Relaxed structures: MgGeO3

Films of MgGeO3 with (11-20) faces were cut to different thicknesses. Each has the bulk's composition, and bare surfaces. Indices refer to the conventional cell of the ordered crystal (R-3). The in-plane lattice was held at the bulk's, and all atoms relaxed.

The (11-20) surface of MgGeO3 (R-3), 4.9 Å film, relaxed in LDA (GPAW):
20
Lattice="7.2736 -0.0016 0 -0.6115 5.3204 0 0 0 17.4031" pbc="T T F"
O 0.928 3.071 6.594
O 6.458 0.4 6.729
O 3.716 4.309 6.808
Mg 6.326 3.838 7.041
Ge 2.046 4.154 7.481
Ge 4.885 0.584 7.572
Mg 0.719 1.33 7.597
O 2.95 0.734 7.815
O 5.389 2.39 8.035
O 0.337 4.719 8.38
O 2.383 3.26 9.023
O 5.216 0.268 9.368
O 0.381 1.925 9.588
Mg 2.612 1.329 9.806
Ge 5.72 2.074 9.831
Ge 0.673 3.826 9.922
Mg 3.667 4.14 10.362
O 6.277 3.669 10.595
O 4.146 2.258 10.674
O 1.792 4.909 10.809

The (11-20) surface of MgGeO3 (R-3), 7.4 Å film, relaxed in LDA (GPAW):
30
Lattice="7.2736 -0.0016 0 -0.6115 5.3204 0 0 0 19.8627" pbc="T T F"
O 6.455 0.333 6.614
O 0.938 3.064 6.625
O 3.636 4.264 6.774
Mg 6.288 3.782 7.189
Ge 4.864 0.548 7.44
Mg 0.753 1.255 7.394
Ge 2.008 4.153 7.555
O 2.906 0.752 7.755
O 5.321 2.276 8.126
O 0.331 4.644 8.452
O 5.37 0.002 9.095
O 2.463 3.448 9.211
O 0.471 1.927 9.308
Mg 2.489 1.455 9.656
Ge 5.975 1.599 9.831
Ge 0.687 3.72 10.031
Mg 4.173 3.864 10.207
O 6.191 3.392 10.555
O 4.199 1.871 10.652
O 1.292 5.317 10.768
O 6.331 0.675 11.411
O 1.341 3.043 11.736
O 3.756 4.566 12.108
Ge 4.654 1.165 12.307
Ge 1.798 4.771 12.423
Mg 5.909 4.064 12.469
Mg 0.374 1.536 12.674
O 3.026 1.055 13.089
O 5.724 2.255 13.238
O 0.207 4.986 13.249

The (11-20) surface of MgGeO3 (R-3), 9.8 Å film, relaxed in LDA (GPAW):
40
Lattice="7.2736 -0.0016 0 -0.6115 5.3204 0 0 0 22.3223" pbc="T T F"
O 6.425 0.492 6.649
O 0.926 3.151 6.581
O 3.67 4.371 6.798
Mg 6.215 3.89 7.21
Mg 0.775 1.343 7.382
Ge 4.844 0.672 7.507
Ge 2.011 4.216 7.52
O 2.896 0.803 7.817
O 5.231 2.397 8.255
O 0.319 4.682 8.441
O 5.443 0.047 9.113
O 2.44 3.447 9.126
O 0.419 1.907 9.268
Mg 2.407 1.443 9.816
Ge 5.981 1.607 9.936
Mg 4.239 3.734 9.939
Ge 0.671 3.7 9.963
O 6.21 3.418 10.576
O 4.206 1.812 10.712
O 1.202 5.206 10.912
O 1.517 2.774 11.41
O 6.398 0.846 11.61
O 3.783 4.56 11.746
Ge 4.624 1.051 12.386
Mg 5.754 4.245 12.383
Ge 2.049 4.28 12.359
Mg 0.924 1.216 12.506
O 2.913 0.752 13.055
O 5.162 2.611 13.209
O 0.279 4.533 13.197
O 2.4 3.298 13.882
O 5.374 0.261 14.067
O 0.435 1.856 14.505
Ge 5.76 1.986 14.816
Ge 0.709 3.764 14.802
Mg 2.556 1.316 14.94
Mg 3.778 4.088 15.112
O 6.323 3.607 15.524
O 4.18 2.166 15.673
O 1.794 4.829 15.741
